Magnetic moments of CuNiF3 (R-3c)

The starting structure is that of AgCuF3 (R-3c), with Cu replaced by Ni, and Ag replaced by Cu.

Method
VASP relaxed the atoms and the lattice in PBE+U, with PBE PAW potentials (F, Ni_pv, Cu), a 520 eV cutoff, Gaussian smearing of 0.05 eV, U = 6.2 eV on Ni d and 5×5×5 k-points along the computed cell's own vectors. r2SCAN was run once at that geometry, with no U, from the same starting spins. The spins are collinear and spin–orbit coupling is left out, so no moment has an orbital part. An atom's moment is the part within a sphere round it, so the atoms' moments needn't add up to the cell's. In a test, such moments on V to Ni lay typically 0.2 to 0.4 μB from measured ordered moments. In a test, a search of spin orders like the one below ended with antiparallel spins for three in four known antiferromagnets, and with parallel ones for seven in eight ferromagnets.

Computing times, on virtual CPUs of a shared Intel Xeon server
Method | k-points | Work | Runs | Total CPU time
PBE+U (VASP) | 5×5×5 | 1 cell of 10 atoms, relaxed | 7 | 2.4 h
r2SCAN (VASP) | 5×5×5 | 1 cell of 10 atoms, fixed geometry | 1 | 30 min
A total includes any relaxation, mostly from another method's geometry, and further runs for band edges, spin states, other properties or references, whose cells and meshes can differ.

The PBE+U formation energy is against the pure elements, each relaxed by the same method but with no U on Ni. It includes the fitted corrections of Wang et al. (2021) that the Materials Project uses: −0.462 eV for each F and −2.541 eV for each Ni. In a test on known compounds, such values lay typically 0.05 eV per atom from measured enthalpies, and over 0.18 in one case of ten. It doesn't show whether the crystal is stable against other compounds.

Structure
The crystal is trigonal (R-3c). Its 10-atom cell in POSCAR format:
CuNiF3
1.0
2.696 1.5565 4.6379
-2.696 1.5565 4.6379
0 -3.1131 4.6379
F Ni Cu
6 2 2
Direct
0.8671 0.25 0.6329
0.6329 0.8671 0.25
0.25 0.6329 0.8671
0.3671 0.1329 0.75
0.1329 0.75 0.3671
0.75 0.3671 0.1329
0 0 0
0.5 0.5 0.5
0.25 0.25 0.25
0.75 0.75 0.75

Spin moments in μB, in the same order of atoms:
PBE+U: 0.00 0.00 0.00 0.00 0.00 0.00 1.83 −1.83 0.00 0.00
r2SCAN: 0.00 0.00 0.00 0.00 0.00 0.00 1.72 −1.72 0.00 0.00

Results
Net spin moment of the 10-atom cell: PBE+U gives 0.00 μB, r2SCAN gives 0.00 μB
Formation energy: PBE+U gives −1.801 eV/atom
Volume: PBE+U gives 11.68 Å³ per atom

In PBE+U the state given has antiparallel spins that cancel, and a gap at the computed k-points. Its spins started with sizes of 3 μB on Ni. The crystal was first relaxed from a start with parallel spins, and two other patterns of signs were then tried at that geometry. The lower lay 21 meV per atom of Ni below the first state, so it was relaxed in its turn and is the one given. The first had parallel spins, with a net moment of 4.00 μB for this cell. An order that wasn't tried may lie lower. The relaxation kept the symmetry of the atoms and their starting spins. Any distortions of under 0.02 Å were then averaged out.